Relaxed structures: La4Ru4AlGa

In La4Ru4AlGa, every Ru atom was replaced by Fe, Co or Os. Each began in the structure of La4Ru4AlGa, and the atoms and the lattice relaxed within its symmetry.

La4Ru4AlGa (C2), relaxed in PBEsol:
{"group": "C2", "cell": {"a": 10.076, "b": 5.615, "c": 7.919, "beta": 108.86}, "sites": [["Al", "2b", 0, 0.4046, 0.5], ["Ga", "2a", 0, 0.5999, 0], ["La", "4c", 0.1482, 0.8577, 0.3956], ["La", "4c", 0.149, 0.1422, 0.9006], ["Ru", "4c", 0.1344, 0.3433, 0.2794], ["Ru", "4c", 0.1371, 0.6545, 0.778]]}

La4Ru4AlGa (C2), relaxed in HSEsol:
{"group": "C2", "cell": {"a": 10.076, "b": 5.825, "c": 7.829, "beta": 111.63}, "sites": [["Al", "2a", 0, 0.4176, 0], ["Ga", "2b", 0, 0.5852, 0.5], ["La", "4c", 0.1524, 0.8611, 0.9081], ["La", "4c", 0.1531, 0.1385, 0.4114], ["Ru", "4c", 0.1353, 0.3423, 0.7868], ["Ru", "4c", 0.1384, 0.6567, 0.285]]}

La4Fe4AlGa (C2), spin-polarized, relaxed in r2SCAN (doubtful):
{"group": "C2", "cell": {"a": 9.533, "b": 5.776, "c": 8.278, "beta": 104.0}, "sites": [["Al", "2a", 0, 0.3622, 0], ["Fe", "4c", 0.1417, 0.6381, 0.2551], ["Fe", "4c", 0.1434, 0.3614, 0.7559], ["Ga", "2b", 0, 0.6374, 0.5], ["La", "4c", 0.1415, 0.8466, 0.8872], ["La", "4c", 0.1438, 0.154, 0.3939]]}

La4Fe4AlGa (C2), spin-polarized, relaxed in HSE06 (doubtful):
{"group": "C2", "cell": {"a": 9.751, "b": 5.913, "c": 8.485, "beta": 104.55}, "sites": [["Al", "2a", 0, 0.354, 0], ["Fe", "4c", 0.1326, 0.3706, 0.7507], ["Fe", "4c", 0.1335, 0.6273, 0.2539], ["Ga", "2b", 0, 0.6514, 0.5], ["La", "4c", 0.1464, 0.8592, 0.8907], ["La", "4c", 0.1484, 0.1403, 0.3962]]}

La4Fe4AlGa (C2), spin-polarized, relaxed in HSEsol (doubtful):
{"group": "C2", "cell": {"a": 9.575, "b": 5.808, "c": 8.407, "beta": 104.32}, "sites": [["Al", "2a", 0, 0.3568, 0], ["Fe", "4c", 0.1321, 0.3714, 0.7501], ["Fe", "4c", 0.1339, 0.6275, 0.2553], ["Ga", "2b", 0, 0.6497, 0.5], ["La", "4c", 0.1452, 0.857, 0.891], ["La", "4c", 0.1469, 0.1409, 0.3946]]}

La4Co4AlGa (C2), relaxed in r2SCAN (doubtful: this method may have relaxed the cell to another structure than the given one):
{"group": "C2", "cell": {"a": 9.702, "b": 5.959, "c": 7.545, "beta": 111.64}, "sites": [["Al", "2a", 0, 0.392, 0], ["Co", "4c", 0.1265, 0.3551, 0.7725], ["Co", "4c", 0.1329, 0.6431, 0.2741], ["Ga", "2b", 0, 0.6129, 0.5], ["La", "4c", 0.1505, 0.8557, 0.9167], ["La", "4c", 0.1525, 0.1437, 0.4222]]}

La4Co4AlGa (C2), relaxed in HSE06 (doubtful: it relaxed to a cell whose proportions differ from the given one's by over 8%):
{"group": "C2", "cell": {"a": 9.798, "b": 5.954, "c": 7.474, "beta": 111.88}, "sites": [["Al", "2a", 0, 0.3925, 0], ["Co", "4c", 0.1221, 0.3555, 0.7711], ["Co", "4c", 0.1337, 0.642, 0.272], ["Ga", "2b", 0, 0.6135, 0.5], ["La", "4c", 0.1516, 0.855, 0.9166], ["La", "4c", 0.1539, 0.1446, 0.4242]]}

La4Co4AlGa (C2), relaxed in HSEsol (doubtful: this method may have relaxed the cell to another structure than the given one):
{"group": "C2", "cell": {"a": 9.681, "b": 5.875, "c": 7.436, "beta": 112.57}, "sites": [["Al", "2a", 0, 0.3944, 0], ["Co", "4c", 0.1257, 0.3565, 0.7758], ["Co", "4c", 0.1343, 0.6419, 0.2769], ["Ga", "2b", 0, 0.6109, 0.5], ["La", "4c", 0.1525, 0.8566, 0.9181], ["La", "4c", 0.1544, 0.1423, 0.4259]]}

La4Os4AlGa (C2), relaxed in r2SCAN:
{"group": "C2", "cell": {"a": 9.868, "b": 5.874, "c": 8.089, "beta": 105.18}, "sites": [["Al", "2a", 0, 0.4045, 0], ["Ga", "2b", 0, 0.5997, 0.5], ["La", "4c", 0.1457, 0.8528, 0.8931], ["La", "4c", 0.1468, 0.1475, 0.3977], ["Os", "4c", 0.1408, 0.3445, 0.7668], ["Os", "4c", 0.142, 0.6532, 0.2648]]}

La4Os4AlGa (C2), relaxed in HSE06:
{"group": "C2", "cell": {"a": 9.815, "b": 5.876, "c": 8.097, "beta": 105.09}, "sites": [["Al", "2a", 0, 0.4046, 0], ["Ga", "2b", 0, 0.5995, 0.5], ["La", "4c", 0.1464, 0.8535, 0.8949], ["La", "4c", 0.1474, 0.1471, 0.3984], ["Os", "4c", 0.1424, 0.3456, 0.7664], ["Os", "4c", 0.1429, 0.6518, 0.2645]]}

La4Os4AlGa (C2), relaxed in HSEsol:
{"group": "C2", "cell": {"a": 9.803, "b": 5.793, "c": 8.002, "beta": 105.53}, "sites": [["Al", "2a", 0, 0.4035, 0], ["Ga", "2b", 0, 0.6002, 0.5], ["La", "4c", 0.1458, 0.8519, 0.8938], ["La", "4c", 0.1468, 0.1484, 0.3982], ["Os", "4c", 0.1412, 0.345, 0.7679], ["Os", "4c", 0.1417, 0.6528, 0.2663]]}

La4Co4AlGa (C2), held on the lattice of La4Ru4AlGa, relaxed in PBEsol:
{"group": "C2", "cell": {"a": 10.076, "b": 5.615, "c": 7.919, "beta": 108.86}, "sites": [["Al", "2b", 0, 0.3857, 0.5], ["Co", "4c", 0.1255, 0.356, 0.2715], ["Co", "4c", 0.1277, 0.6403, 0.7716], ["Ga", "2a", 0, 0.6176, 0], ["La", "4c", 0.1473, 0.8457, 0.3985], ["La", "4c", 0.148, 0.1563, 0.9062]]}

La4Co4AlGa (C2), held on the lattice of La4Ru4AlGa, relaxed in r2SCAN:
{"group": "C2", "cell": {"a": 10.159, "b": 5.932, "c": 7.879, "beta": 111.02}, "sites": [["Al", "2a", 0, 0.3907, 0], ["Co", "4c", 0.1158, 0.3562, 0.7713], ["Co", "4c", 0.1238, 0.6413, 0.2733], ["Ga", "2b", 0, 0.612, 0.5], ["La", "4c", 0.1488, 0.8446, 0.9099], ["La", "4c", 0.1512, 0.1566, 0.4192]]}

La4Co4AlGa (C2), held on the lattice of La4Ru4AlGa, relaxed in HSE06:
{"group": "C2", "cell": {"a": 10.15, "b": 5.914, "c": 7.864, "beta": 111.31}, "sites": [["Al", "2a", 0, 0.3888, 0], ["Co", "4c", 0.1142, 0.3568, 0.7706], ["Co", "4c", 0.1218, 0.638, 0.269], ["Ga", "2b", 0, 0.6151, 0.5], ["La", "4c", 0.1481, 0.8392, 0.909], ["La", "4c", 0.1488, 0.164, 0.4155]]}

La4Co4AlGa (C2), held on the lattice of La4Ru4AlGa, relaxed in HSEsol:
{"group": "C2", "cell": {"a": 10.075, "b": 5.824, "c": 7.829, "beta": 111.61}, "sites": [["Al", "2a", 0, 0.3902, 0], ["Co", "4c", 0.115, 0.3579, 0.7732], ["Co", "4c", 0.1249, 0.6395, 0.2749], ["Ga", "2b", 0, 0.6122, 0.5], ["La", "4c", 0.1484, 0.8413, 0.9079], ["La", "4c", 0.151, 0.1601, 0.418]]}
